Orthorhombic Ba2Ni3Ga from first principles

Ba2Ni3Ga was built from Sr2Au3Ga (Pmm2) by replacing Sr by Ba, then replacing Au by Ag, then replacing Ag by Ni.

The DFT code relaxed the cell in PBEsol, with the DFT code's soft PAW datasets, plane waves to 420 eV, Gaussian smearing of 0.1 eV. A copy was also relaxed with the hybrid HSE06 and the machine-learned potential PET-OMat-S.

Computing times, on virtual CPUs of a shared AMD EPYC server
Method | k-points | One run
PBEsol | 8×8×4 | 76 s on 1 CPU
r2SCAN | 8×8×4 | 58 s on 1 CPU
HSE06 | 7×7×3 | 2.1 min on 2 CPUs
HISS | 7×7×3 | 2.2 min on 2 CPUs
PET-OMat-S | n/a | under 1 s on 1 CPU
One run is the wall time to compute the 6-atom cell from scratch, at fixed geometry with those k-points, plus any analysis of its bands, orbitals and charges, which differs between methods.

The cell's proportions changed by 26% as it relaxed. The properties listed below are for a state with no moment on Ni. HSE06 tends to make a metal's bands too wide and its moments too large, so a GGA is often nearer to measurement. The density of states is a broadened average over interpolated bands, and can be 20% or more from the value at the Fermi level itself.

data_Ba2Ni3Ga
_symmetry_space_group_name_H-M 'Pmm2'
_symmetry_Int_Tables_number 25
_cell_length_a 4.052
_cell_length_b 4.652
_cell_length_c 7.137
_cell_angle_alpha 90
_cell_angle_beta 90
_cell_angle_gamma 90
loop_
_atom_site_label
_atom_site_fract_x
_atom_site_fract_y
_atom_site_fract_z
Ga1 0.5 0.5 0.1765
Ba1 0 0 0.9933
Ba2 0.5 0 0.5248
Ni1 0 0.5 0.6813
Ni2 0 0.5 0.3578
Ni3 0.5 0.5 0.8406

Formation energy (eV/atom): PBEsol gives −0.055, HSE06 gives −0.025, PET-OMat-S gives −0.061
Volume per atom (Å³): PBEsol gives 22.42, HSE06 gives 23.45, PET-OMat-S gives 23.83
Bulk modulus (GPa): PBEsol gives 57, HSE06 gives 51, PET-OMat-S gives 48
Density of states at E_F (states/eV per atom): PBEsol gives 0.86, HSE06 gives 0.44
Shear modulus (GPa): PBEsol gives 21, HSE06 gives 23, PET-OMat-S gives 19
Debye temperature from elasticity (K): PBEsol gives 213, HSE06 gives 224, PET-OMat-S gives 207

It has no band gap in PBEsol. It has none in HSE06 or HISS either.

At 0 K, PBEsol finds no imaginary vibration at the zone centre.